Relaxed structures: In3P2As

One point defect at a time was put into In3P2As: P vacancy (site 1 of 2); P-on-As antisite; As-on-In antisite (next to 3 As and 1 P). The perfect cell has 36 atoms. Its lattice was held, and the atoms relaxed.

In3P2As (P63mc), relaxed in SG4 (VASP):
{"group": "P6_3mc", "cell": {"a": 4.191, "c": 20.645}, "sites": [["As", "2b", "1/3", "2/3", 0.9576], ["In", "2b", "1/3", "2/3", 0.1667], ["In", "2b", "1/3", "2/3", 0.5035], ["In", "2b", "1/3", "2/3", 0.8301], ["P", "2b", "1/3", "2/3", 0.2903], ["P", "2b", "1/3", "2/3", 0.6268]]}

A neutral P vacancy (site 1 of 2) in In3P2As (P63mc), 36-atom cell, spin-polarized, relaxed in r2SCAN (VASP):
{"group": "P31m", "cell": {"a": 7.299, "c": 20.779}, "sites": [["As", "1a", 0, 0, 0.957], ["As", "2b", "1/3", "2/3", 0.9617], ["As", "3c", 0, 0.6745, 0.4527], ["In", "1a", 0, 0, 0.1839], ["In", "1a", 0, 0, 0.5052], ["In", "1a", 0, 0, 0.829], ["In", "2b", "1/3", "2/3", 0.1684], ["In", "2b", "1/3", "2/3", 0.4968], ["In", "2b", "1/3", "2/3", 0.833], ["In", "3c", 0, 0.6629, 0.6656], ["In", "3c", 0, 0.672, 0.0068], ["In", "3c", 0, 0.6917, 0.3233], ["P", "1a", 0, 0, 0.6281], ["P", "2b", "1/3", "2/3", 0.2911], ["P", "2b", "1/3", "2/3", 0.6223], ["P", "3c", 0, 0.6641, 0.7904], ["P", "3c", 0, 0.674, 0.1312]]}

A neutral P vacancy (site 1 of 2) in In3P2As (P63mc), 36-atom cell, spin-polarized, relaxed in PBEsol (VASP) (doubtful):
{"group": "P31m", "cell": {"a": 7.268, "c": 20.691}, "sites": [["As", "1a", 0, 0, 0.0435], ["As", "2b", "1/3", "2/3", 0.0375], ["As", "3c", 0, 0.3241, 0.5483], ["In", "1a", 0, 0, 0.1717], ["In", "1a", 0, 0, 0.4941], ["In", "1a", 0, 0, 0.8116], ["In", "2b", "1/3", "2/3", 0.1665], ["In", "2b", "1/3", "2/3", 0.504], ["In", "2b", "1/3", "2/3", 0.8323], ["In", "3c", 0, 0.3079, 0.6778], ["In", "3c", 0, 0.3266, 0.9924], ["In", "3c", 0, 0.338, 0.3345], ["P", "1a", 0, 0, 0.3713], ["P", "2b", "1/3", "2/3", 0.3784], ["P", "2b", "1/3", "2/3", 0.7095], ["P", "3c", 0, 0.3233, 0.868], ["P", "3c", 0, 0.3366, 0.2096]]}

A neutral P-on-As antisite in In3P2As (P63mc), 36-atom cell, relaxed in r2SCAN (VASP):
{"group": "P31m", "cell": {"a": 7.299, "c": 20.779}, "sites": [["As", "2b", "1/3", "2/3", 0.458], ["As", "3c", 0, 0.3339, 0.9577], ["In", "1a", 0, 0, 0.0029], ["In", "1a", 0, 0, 0.3336], ["In", "1a", 0, 0, 0.6671], ["In", "2b", "1/3", "2/3", 0.0037], ["In", "2b", "1/3", "2/3", 0.3308], ["In", "2b", "1/3", "2/3", 0.6655], ["In", "3c", 0, 0.326, 0.5018], ["In", "3c", 0, 0.3324, 0.1675], ["In", "3c", 0, 0.3341, 0.8302], ["P", "1a", 0, 0, 0.1264], ["P", "1a", 0, 0, 0.4579], ["P", "1a", 0, 0, 0.7906], ["P", "2b", "1/3", "2/3", 0.1273], ["P", "2b", "1/3", "2/3", 0.7894], ["P", "3c", 0, 0.3319, 0.2913], ["P", "3c", 0, 0.3319, 0.6255]]}

A neutral P-on-As antisite in In3P2As (P63mc), 36-atom cell, relaxed in PBEsol (VASP):
{"group": "P31m", "cell": {"a": 7.268, "c": 20.691}, "sites": [["As", "2b", "1/3", "2/3", 0.542], ["As", "3c", 0, 0.6659, 0.0424], ["In", "1a", 0, 0, 0.3328], ["In", "1a", 0, 0, 0.6664], ["In", "1a", 0, 0, 0.997], ["In", "2b", "1/3", "2/3", 0.3347], ["In", "2b", "1/3", "2/3", 0.6694], ["In", "2b", "1/3", "2/3", 0.996], ["In", "3c", 0, 0.6658, 0.17], ["In", "3c", 0, 0.6677, 0.8324], ["In", "3c", 0, 0.6745, 0.498], ["P", "1a", 0, 0, 0.2093], ["P", "1a", 0, 0, 0.5423], ["P", "1a", 0, 0, 0.8735], ["P", "2b", "1/3", "2/3", 0.2107], ["P", "2b", "1/3", "2/3", 0.8725], ["P", "3c", 0, 0.6682, 0.7087], ["P", "3c", 0, 0.6683, 0.3744]]}

A neutral P-on-As antisite in In3P2As (P63mc), 36-atom cell, relaxed in SG4 (VASP):
{"group": "P31m", "cell": {"a": 7.26, "c": 20.645}, "sites": [["As", "2b", "1/3", "2/3", 0.542], ["As", "3c", 0, 0.6659, 0.0424], ["In", "1a", 0, 0, 0.3328], ["In", "1a", 0, 0, 0.6664], ["In", "1a", 0, 0, 0.997], ["In", "2b", "1/3", "2/3", 0.3347], ["In", "2b", "1/3", "2/3", 0.6695], ["In", "2b", "1/3", "2/3", 0.9959], ["In", "3c", 0, 0.6657, 0.1702], ["In", "3c", 0, 0.6678, 0.8325], ["In", "3c", 0, 0.6746, 0.498], ["P", "1a", 0, 0, 0.2093], ["P", "1a", 0, 0, 0.5422], ["P", "1a", 0, 0, 0.8734], ["P", "2b", "1/3", "2/3", 0.2108], ["P", "2b", "1/3", "2/3", 0.8723], ["P", "3c", 0, 0.6683, 0.3744], ["P", "3c", 0, 0.6683, 0.7086]]}

A neutral As-on-In antisite (next to 3 As and 1 P) in In3P2As (P63mc), 36-atom cell, spin-polarized, relaxed in r2SCAN (VASP):
{"group": "P31m", "cell": {"a": 7.299, "c": 20.779}, "sites": [["As", "1a", 0, 0, 0.0036], ["As", "1a", 0, 0, 0.4569], ["As", "2b", "1/3", "2/3", 0.4584], ["As", "3c", 0, 0.3276, 0.9565], ["In", "1a", 0, 0, 0.3294], ["In", "1a", 0, 0, 0.6661], ["In", "2b", "1/3", "2/3", 0.0037], ["In", "2b", "1/3", "2/3", 0.3314], ["In", "2b", "1/3", "2/3", 0.6661], ["In", "3c", 0, 0.3324, 0.503], ["In", "3c", 0, 0.3333, 0.1678], ["In", "3c", 0, 0.3333, 0.829], ["P", "1a", 0, 0, 0.1304], ["P", "1a", 0, 0, 0.7895], ["P", "2b", "1/3", "2/3", 0.1268], ["P", "2b", "1/3", "2/3", 0.7898], ["P", "3c", 0, 0.3333, 0.6264], ["P", "3c", 0, 0.335, 0.2912]]}

A neutral As-on-In antisite (next to 3 As and 1 P) in In3P2As (P63mc), 36-atom cell, spin-polarized, relaxed in PBEsol (VASP):
{"group": "P31m", "cell": {"a": 7.268, "c": 20.691}, "sites": [["As", "1a", 0, 0, 0.543], ["As", "1a", 0, 0, 0.996], ["As", "2b", "1/3", "2/3", 0.5419], ["As", "3c", 0, 0.6725, 0.0431], ["In", "1a", 0, 0, 0.3339], ["In", "1a", 0, 0, 0.6707], ["In", "2b", "1/3", "2/3", 0.3336], ["In", "2b", "1/3", "2/3", 0.6691], ["In", "2b", "1/3", "2/3", 0.9959], ["In", "3c", 0, 0.6667, 0.8325], ["In", "3c", 0, 0.6669, 0.171], ["In", "3c", 0, 0.6674, 0.4968], ["P", "1a", 0, 0, 0.2104], ["P", "1a", 0, 0, 0.8711], ["P", "2b", "1/3", "2/3", 0.2099], ["P", "2b", "1/3", "2/3", 0.8729], ["P", "3c", 0, 0.6656, 0.7092], ["P", "3c", 0, 0.6665, 0.3734]]}
